Computed properties of ScAgV2O7 (C2)

The starting structure is a calculated one from the Open Quantum Materials Database.

HSE06: hybrid DFT (VASP), gave the structure
r2SCAN: meta-GGA DFT (VASP), relaxed for itself
LDA+U: local-orbital DFT (SIESTA; U = 3.5 eV on V 3d), at the HSE06 geometry
PET-OMat-S: machine-learned potential, relaxed for itself

Computing times, on virtual CPUs of a shared Intel Xeon server
Method | k-points | One run
HSE06 (VASP) | 3×3×3 | not given
r2SCAN (VASP) | 5×5×5 | not given
LDA+U (SIESTA) | 5×5×5 | 2.2 min on 4 CPUs
MS1 (VASP) | 5×5×5 | not given
mBJ (VASP) | 5×5×5 | not given
MN12-SX (VASP) | 3×3×3 | not given
PET-OMat-S | n/a | under 1 s on 1 CPU
One run is the wall time to compute the 11-atom cell from scratch, at fixed geometry with those k-points, plus any analysis of its bands, orbitals and charges, which differs between methods. Semilocal runs correct the energies, forces and stresses of HSE06 (VASP) for a coarse k-mesh, and a single run's time leaves them out.

The HSE06 k-mesh is coarse, which can put its gap about 0.05 eV off.

data_ScAgV2O7
_symmetry_space_group_name_H-M 'C2'
_symmetry_Int_Tables_number 5
_cell_length_a 7.324
_cell_length_b 8.653
_cell_length_c 4.945
_cell_angle_alpha 90
_cell_angle_beta 103.59
_cell_angle_gamma 90
loop_
_atom_site_label
_atom_site_fract_x
_atom_site_fract_y
_atom_site_fract_z
O1 0 0.1968 0.5
O2 0.128 0.7838 0.2898
O3 0.1568 0.4397 0.2549
O4 0.2743 0.1421 0.1934
Sc1 0 0.6101 0
V1 0.206 0.2687 0.4118
Ag1 0 0.9989 0

Sc has 6 O at 2.10 to 2.14 Å; V has 4 O at 1.67 to 1.78 Å; Ag has 4 O at 2.36 to 2.40 Å.

At 0 K, PET-OMat-S finds no imaginary vibration in a supercell of 22 atoms.

Property | Method and value
Band gap (eV) | HSE06 gives 3.49, r2SCAN gives 2.03, LDA+U gives 2.20
Formation energy (eV/atom) | HSE06 gives −2.501, r2SCAN gives −2.593
Volume per atom (Å³) | HSE06 gives 13.85, r2SCAN gives 13.73, PET-OMat-S gives 14.34
Bulk modulus (GPa) | PET-OMat-S gives 87
Harmonic-mean electron mass (m_e) | r2SCAN gives 2.001
Harmonic-mean hole mass (m_e) | r2SCAN gives 2.51

In HSE06 the gap is indirect.